Relaxed structures: MgCd2Zn2Te5

In MgCd2Zn2Te5, every Mg atom was replaced by Be or Ca. Each began in the structure of MgCd2Zn2Te5, and the atoms and the lattice relaxed within its symmetry.

MgCd2Zn2Te5 (Imm2), relaxed in LDA (CP2K):
{"group": "Imm2", "cell": {"a": 4.419, "b": 4.426, "c": 31.551}, "sites": [["Cd", "2b", 0, 0.5, 0.3999], ["Cd", "2b", 0, 0.5, 0.5972], ["Mg", "2b", 0, 0.5, 0.2027], ["Te", "2a", 0, 0, 0.1507], ["Te", "2a", 0, 0, 0.3466], ["Te", "2a", 0, 0, 0.544], ["Te", "2a", 0, 0, 0.7556], ["Te", "2a", 0, 0, 0.9534], ["Zn", "2b", 0, 0.5, 0.8012], ["Zn", "2b", 0, 0.5, 0.9986]]}

BeCd2Zn2Te5 (Imm2), relaxed in PBEsol (our DFT code):
{"group": "Imm2", "cell": {"a": 4.315, "b": 4.315, "c": 31.163}, "sites": [["Be", "2a", 0, 0, 0.2029], ["Cd", "2a", 0, 0, 0.3971], ["Cd", "2a", 0, 0, 0.6058], ["Te", "2b", 0, 0.5, 0.1624], ["Te", "2b", 0, 0.5, 0.3408], ["Te", "2b", 0, 0.5, 0.5495], ["Te", "2b", 0, 0.5, 0.7441], ["Te", "2b", 0, 0.5, 0.9534], ["Zn", "2a", 0, 0, 0.0014], ["Zn", "2a", 0, 0, 0.7928]]}

CaCd2Zn2Te5 (Imm2), relaxed in PBEsol (our DFT code):
{"group": "Imm2", "cell": {"a": 4.475, "b": 4.489, "c": 32.908}, "sites": [["Ca", "2b", 0, 0.5, 0.2025], ["Cd", "2b", 0, 0.5, 0.402], ["Cd", "2b", 0, 0.5, 0.5909], ["Te", "2a", 0, 0, 0.142], ["Te", "2a", 0, 0, 0.3513], ["Te", "2a", 0, 0, 0.54], ["Te", "2a", 0, 0, 0.7639], ["Te", "2a", 0, 0, 0.9532], ["Zn", "2b", 0, 0.5, 0.8076], ["Zn", "2b", 0, 0.5, 0.9965]]}

CaCd2Zn2Te5 (Imm2), relaxed in LDA (CP2K):
{"group": "Imm2", "cell": {"a": 4.444, "b": 4.458, "c": 32.637}, "sites": [["Ca", "2a", 0, 0, 0.2026], ["Cd", "2a", 0, 0, 0.4019], ["Cd", "2a", 0, 0, 0.5911], ["Te", "2b", 0, 0.5, 0.1426], ["Te", "2b", 0, 0.5, 0.3509], ["Te", "2b", 0, 0.5, 0.5401], ["Te", "2b", 0, 0.5, 0.7635], ["Te", "2b", 0, 0.5, 0.9533], ["Zn", "2a", 0, 0, 0.8073], ["Zn", "2a", 0, 0, 0.9966]]}
